Relaxed structures: AuInSe2

In a sheet of AuInSe2, every Se atom was replaced by S or Te. Each began in the structure of AuInSe2, and the atoms and the in-plane lattice relaxed within its symmetry.

A sheet of AuInSe2, relaxed in PBE (VASP):
4
Lattice="4.3582 0 0 -2.1791 3.7743 0 0 0 16.8223" pbc="T T F"
Se 2.179 1.258 6.613
Au 0 2.516 6.573
In 2.179 1.258 9.261
Se 0 0 10.302

A sheet of AuInSe2, relaxed in r2SCAN (GPAW):
4
Lattice="4.328 0 0 -2.164 3.7481 0 0 0 16.8223" pbc="T T F"
Se 2.164 1.249 6.635
Au 0 2.499 6.616
In 2.164 1.249 9.245
Se 0 0 10.252

A sheet of AuInS2, unstable to distortion according to a learned potential, relaxed in PBE (VASP):
4
Lattice="4.1643 0 0 -2.0821 3.6064 0 0 0 16.4746" pbc="T T F"
Au 0 2.404 6.432
S 2.082 1.202 6.517
In 2.082 1.202 9.035
S 0 0 9.983

A sheet of AuInTe2, relaxed in PBE (VASP):
4
Lattice="4.6245 0 0 -2.3123 4.0049 0 0 0 16.9962" pbc="T T F"
Te 2.312 1.335 6.507
Au 0 2.67 6.48
In 2.312 1.335 9.346
Te 0 0 10.528

A sheet of AuInTe2, relaxed in r2SCAN (GPAW):
4
Lattice="4.5791 0 0 -2.2895 3.9656 0 0 0 16.9962" pbc="T T F"
Te 2.29 1.322 6.524
Au 0 2.644 6.541
In 2.29 1.322 9.309
Te 0 0 10.488

A sheet of AuInS2, held on the lattice of AuInSe2, relaxed in PBE (VASP):
4
Lattice="4.3597 0 0 -2.1799 3.7756 0 0 0 16.8223" pbc="T T F"
S 2.18 1.259 6.735
Au 0 2.517 6.684
In 2.18 1.259 9.247
S 0 0 10.082
